Trigonal Bi4P2Te5Se from first principles

Bi4P2Te5Se was derived from Bi4Sb2Te5Se (P3m1; itself made from BiTe by substitution) by replacing Sb by P.

Method
PBE+D3(BJ): plane-wave DFT (VASP), gave the structure

Computing times, on virtual CPUs of a shared server
Method | k-points | One run
PBE+D3(BJ) (VASP) | 9×9×2 | 5 min on 2 CPUs
One run is the wall time to compute the 12-atom cell from scratch, at fixed geometry with those k-points, plus any analysis of its bands, orbitals and charges, which differs between methods.

The formation energy's elemental references include orthorhombic P.

Structure
data_Bi4P2Te5Se
_symmetry_space_group_name_H-M 'P3m1'
_symmetry_Int_Tables_number 156
_cell_length_a 4.185
_cell_length_b 4.185
_cell_length_c 23.032
_cell_angle_alpha 90
_cell_angle_beta 90
_cell_angle_gamma 120
loop_
_atom_site_label
_atom_site_fract_x
_atom_site_fract_y
_atom_site_fract_z
Se1 0 0 0.6252
P1 0 0 0.1305
P2 0.6667 0.3333 0.4653
Te1 0.3333 0.6667 0.0694
Te2 0.6667 0.3333 0.9596
Te3 0 0 0.374
Te4 0.6667 0.3333 0.1987
Te5 0.3333 0.6667 0.7838
Bi1 0.3333 0.6667 0.2944
Bi2 0.6667 0.3333 0.6952
Bi3 0 0 0.88
Bi4 0.3333 0.6667 0.5238

Properties
Property | PBE+D3(BJ)
Formation energy (eV/atom) | −0.084
Volume per atom (Å³) | 29.11

It has no band gap in PBE+D3(BJ).